Relaxed structures: Sr2SnTiO6

A uniaxial stress strained Sr2SnTiO6 along [110]. Positive strain is tensile. The atoms and the rest of the lattice relaxed, so that the only stress is the imposed one.

Sr2SnTiO6 (Fm-3m), -1.2% uniaxial strain along [110], relaxed in PBEsol (GPAW):
{"group": "Immm", "cell": {"a": 5.558, "b": 5.647, "c": 7.975}, "sites": [["O", "4i", 0, 0, 0.2555], ["O", "8n", 0.2449, 0.2438, 0.5], ["Sn", "2a", 0, 0, 0], ["Sr", "4j", 0, 0.5, 0.2491], ["Ti", "2c", 0, 0, 0.5]]}

Sr2SnTiO6 (Fm-3m), +1.2% uniaxial strain along [110], relaxed in PBEsol (GPAW):
{"group": "Immm", "cell": {"a": 5.604, "b": 5.693, "c": 7.936}, "sites": [["O", "4i", 0, 0, 0.2557], ["O", "8n", 0.245, 0.2439, 0.5], ["Sn", "2a", 0, 0, 0], ["Sr", "4j", 0, 0.5, 0.2491], ["Ti", "2c", 0, 0, 0.5]]}

Sr2SnTiO6 (Fm-3m), +2.4% uniaxial strain along [110], relaxed in PBEsol (GPAW):
{"group": "Immm", "cell": {"a": 5.585, "b": 5.76, "c": 7.918}, "sites": [["O", "4i", 0, 0, 0.2558], ["O", "8n", 0.2456, 0.2434, 0.5], ["Sn", "2a", 0, 0, 0], ["Sr", "4j", 0, 0.5, 0.2481], ["Ti", "2c", 0, 0, 0.5]]}

Sr2SnTiO6 (Fm-3m), +2.4% uniaxial strain along [110], other dimensions held, relaxed in PBEsol (GPAW):
{"group": "Immm", "cell": {"a": 5.625, "b": 5.76, "c": 7.955}, "sites": [["O", "4i", 0, 0, 0.2558], ["O", "8n", 0.2453, 0.2436, 0.5], ["Sn", "2a", 0, 0, 0], ["Sr", "4j", 0, 0.5, 0.2484], ["Ti", "2c", 0, 0, 0.5]]}
